Relaxed structures from a DFT study of GaAs (F-43m) with B on 6.25% of the Ga sites (1.4×10²¹ cm⁻³); periodic array of neutral dopants, at the undoped r2SCAN lattice

They can include metastable forms, forms that only their symmetry keeps from distorting, and reference structures, such as a clean host or a free molecule. Many lattices were held, and may come from another functional.

A doped cell (Ga15BAs16), relaxed in r2SCAN on the undoped crystal's lattice:
{"group": "I-43m", "cell": {"a": 11.336}, "sites": [["As", "8c", 0.1109, 0.1109, 0.1109], ["As", "24g", 0.1241, 0.3726, 0.3726], ["B", "2a", 0, 0, 0], ["Ga", "6b", 0, 0, 0.5], ["Ga", "24g", 0.0015, 0.2453, 0.7547]]}
